Relaxed structures: Th2NAsO

The N and O atoms of Th2NAsO were arranged in different patterns on the sites that they share. All patterns used one cell of 20 atoms with 8 of these sites, and the atoms and the lattice relaxed.

Th2NAsO (P3m1), relaxed in HSE06:
{"group": "P3m1", "cell": {"a": 4.041, "c": 6.969}, "sites": [["As", "1a", 0, 0, 0.7104], ["N", "1c", "2/3", "1/3", 0.1008], ["O", "1b", "1/3", "2/3", 0.3456], ["Th", "1b", "1/3", "2/3", 0.0005], ["Th", "1c", "2/3", "1/3", 0.4347]]}

Th2NAsO (P3m1), relaxed in PBEsol:
{"group": "P3m1", "cell": {"a": 4.014, "c": 6.937}, "sites": [["As", "1b", "1/3", "2/3", 0.7109], ["N", "1a", 0, 0, 0.0996], ["O", "1c", "2/3", "1/3", 0.3462], ["Th", "1a", 0, 0, 0.4355], ["Th", "1c", "2/3", "1/3", 0.9999]]}

Th2NAsO (P3m1), relaxed in r2SCAN+rVV10:
{"group": "P3m1", "cell": {"a": 4.045, "c": 6.975}, "sites": [["As", "1c", "2/3", "1/3", 0.7105], ["N", "1b", "1/3", "2/3", 0.1002], ["O", "1a", 0, 0, 0.3461], ["Th", "1a", 0, 0, 0.9998], ["Th", "1b", "1/3", "2/3", 0.4353]]}

Th2NAsO (P2/m), relaxed in HSE06:
{"group": "P2/m", "cell": {"a": 6.984, "b": 4.036, "c": 6.997, "beta": 90.06}, "sites": [["As", "1d", 0.5, 0, 0], ["As", "1h", 0.5, 0.5, 0.5], ["N", "2m", 0.1226, 0, 0.6684], ["O", "2n", 0.1223, 0.5, 0.1647], ["Th", "2m", 0.2132, 0, 0.3388], ["Th", "2n", 0.2217, 0.5, 0.8281]]}

Th2NAsO (P2/m), relaxed in r2SCAN:
{"group": "P2/m", "cell": {"a": 7.006, "b": 4.053, "c": 7.026, "beta": 90.06}, "sites": [["As", "1d", 0.5, 0, 0], ["As", "1h", 0.5, 0.5, 0.5], ["N", "2m", 0.1225, 0, 0.6685], ["O", "2n", 0.1227, 0.5, 0.1646], ["Th", "2m", 0.2138, 0, 0.3385], ["Th", "2n", 0.2218, 0.5, 0.8283]]}

Th2NAsO (P2/m), relaxed in r2SCAN+rVV10:
{"group": "P2/m", "cell": {"a": 6.988, "b": 4.041, "c": 7.002, "beta": 90.05}, "sites": [["As", "1d", 0.5, 0, 0], ["As", "1h", 0.5, 0.5, 0.5], ["N", "2m", 0.1227, 0, 0.6687], ["O", "2n", 0.1232, 0.5, 0.1645], ["Th", "2m", 0.2142, 0, 0.3383], ["Th", "2n", 0.222, 0.5, 0.8286]]}

Th2NAsO (P1), relaxed in PBEsol:
20
Lattice="-4.0106 -0.0013 -6.95 4.0134 0.0007 -6.9516 4.0103 -6.9511 -0.0011" pbc="T T T"
N 3.977 -6.95 -11.577
O 1.965 -3.528 -11.588
Th 4.013 -4.671 -10.945
Th 2.007 -1.122 -10.942
As 6.009 -5.79 -8.961
As 0.012 -2.315 -8.963
As 4.003 -2.33 -8.973
As 2.017 -5.783 -8.95
Th 0.029 -6.94 -6.976
Th -1.973 -3.455 -7.026
Th 1.975 -3.491 -7.033
Th -0.027 -0.02 -6.972
N 0.023 -4.588 -6.341
O 3.987 -4.605 -6.332
N -1.984 -1.179 -6.347
O 1.982 -1.212 -6.34
N 4.049 -6.905 -4.625
O 2.053 -3.475 -4.636
Th 4.011 -4.671 -3.94
Th 2.006 -1.121 -3.947

Th2NAsO (P1), relaxed in r2SCAN:
20
Lattice="-4.0546 -0.0018 -7.0039 4.0572 0.0009 -7.0054 4.0535 -7.028 -0.0012" pbc="T T T"
N 4.015 -7.026 -11.674
O 1.982 -3.573 -11.68
Th 4.055 -4.727 -11.032
Th 2.028 -1.132 -11.027
As 6.074 -5.853 -9.027
As 2.038 -5.847 -9.017
As 4.047 -2.356 -9.045
As 0.012 -2.342 -9.036
Th -1.992 -3.491 -7.079
Th 1.994 -3.531 -7.085
Th 0.031 -7.017 -7.028
Th -0.031 -0.024 -7.023
O 4.027 -4.653 -6.379
N 0.026 -4.632 -6.383
N -2.003 -1.196 -6.388
O 2 -1.232 -6.386
N 4.097 -6.976 -4.668
O 2.079 -3.515 -4.675
Th 4.054 -4.726 -3.975
Th 2.029 -1.13 -3.98

Th2NAsO (P1), relaxed in r2SCAN+rVV10:
20
Lattice="-4.0414 -0.0014 -6.9872 4.0437 0.0007 -6.9886 4.0407 -7.0045 -0.001" pbc="T T T"
N 4.003 -7.003 -11.643
O 1.976 -3.559 -11.649
Th 4.042 -4.709 -11.003
Th 2.021 -1.131 -11
As 2.032 -5.827 -8.995
As 6.054 -5.834 -9.006
As 0.012 -2.334 -9.014
As 4.033 -2.349 -9.023
Th -1.988 -3.48 -7.064
Th 1.989 -3.518 -7.07
Th 0.029 -6.994 -7.013
Th -0.029 -0.022 -7.009
N 0.025 -4.617 -6.37
O 4.015 -4.636 -6.365
N -1.998 -1.191 -6.377
O 1.995 -1.226 -6.374
N 4.083 -6.954 -4.655
O 2.072 -3.502 -4.661
Th 4.041 -4.708 -3.962
Th 2.022 -1.128 -3.968

Th2NAsO (Cm), relaxed in PBEsol:
{"group": "Cm", "cell": {"a": 13.898, "b": 8.028, "c": 9.83, "beta": 134.99}, "sites": [["As", "2a", 0.0203, 0, 0.8345], ["As", "2a", 0.0203, 0.5, 0.8341], ["As", "4b", 0.2702, 0.2502, 0.3324], ["N", "2a", 0.169, 0, 0.5009], ["N", "2a", 0.3742, 0.5, 0.1581], ["N", "4b", 0.1299, 0.2569, 0.6705], ["O", "2a", 0.1629, 0.5, 0.4897], ["O", "2a", 0.38, 0, 0.1678], ["O", "4b", 0.42, 0.2413, 0.0046], ["Th", "2a", 0.0495, 0, 0.1721], ["Th", "2a", 0.0513, 0.5, 0.1671], ["Th", "2a", 0.4983, 0, 0.5055], ["Th", "2a", 0.4988, 0.5, 0.5005], ["Th", "4b", 0.2438, 0.254, 0.997], ["Th", "4b", 0.2951, 0.2463, 0.6638]]}

Th2NAsO (Cm), relaxed in r2SCAN:
{"group": "Cm", "cell": {"a": 14.006, "b": 8.117, "c": 9.923, "beta": 134.89}, "sites": [["As", "2a", 0.02, 0, 0.8345], ["As", "2a", 0.0201, 0.5, 0.8343], ["As", "4b", 0.2702, 0.2503, 0.3322], ["N", "2a", 0.1684, 0, 0.5009], ["N", "2a", 0.3741, 0.5, 0.1569], ["N", "4b", 0.1307, 0.2578, 0.671], ["O", "2a", 0.1622, 0.5, 0.4886], ["O", "2a", 0.3802, 0, 0.1678], ["O", "4b", 0.4201, 0.2404, 0.0052], ["Th", "2a", 0.0497, 0, 0.1727], ["Th", "2a", 0.0511, 0.5, 0.1671], ["Th", "2a", 0.4988, 0, 0.5062], ["Th", "2a", 0.4989, 0.5, 0.5005], ["Th", "4b", 0.2438, 0.2544, 0.9966], ["Th", "4b", 0.2948, 0.2459, 0.6635]]}

Th2NAsO (Cm), relaxed in r2SCAN+rVV10:
{"group": "Cm", "cell": {"a": 13.972, "b": 8.09, "c": 9.894, "beta": 134.92}, "sites": [["As", "2a", 0.02, 0, 0.8345], ["As", "2a", 0.0201, 0.5, 0.8342], ["As", "4b", 0.2702, 0.2502, 0.3323], ["N", "2a", 0.1687, 0, 0.5008], ["N", "2a", 0.374, 0.5, 0.1572], ["N", "4b", 0.1304, 0.2575, 0.6709], ["O", "2a", 0.1625, 0.5, 0.4889], ["O", "2a", 0.3801, 0, 0.1678], ["O", "4b", 0.4202, 0.2407, 0.0051], ["Th", "2a", 0.0497, 0, 0.1724], ["Th", "2a", 0.0512, 0.5, 0.1671], ["Th", "2a", 0.4985, 0, 0.5059], ["Th", "2a", 0.4987, 0.5, 0.5005], ["Th", "4b", 0.2437, 0.2542, 0.9968], ["Th", "4b", 0.295, 0.2461, 0.6637]]}
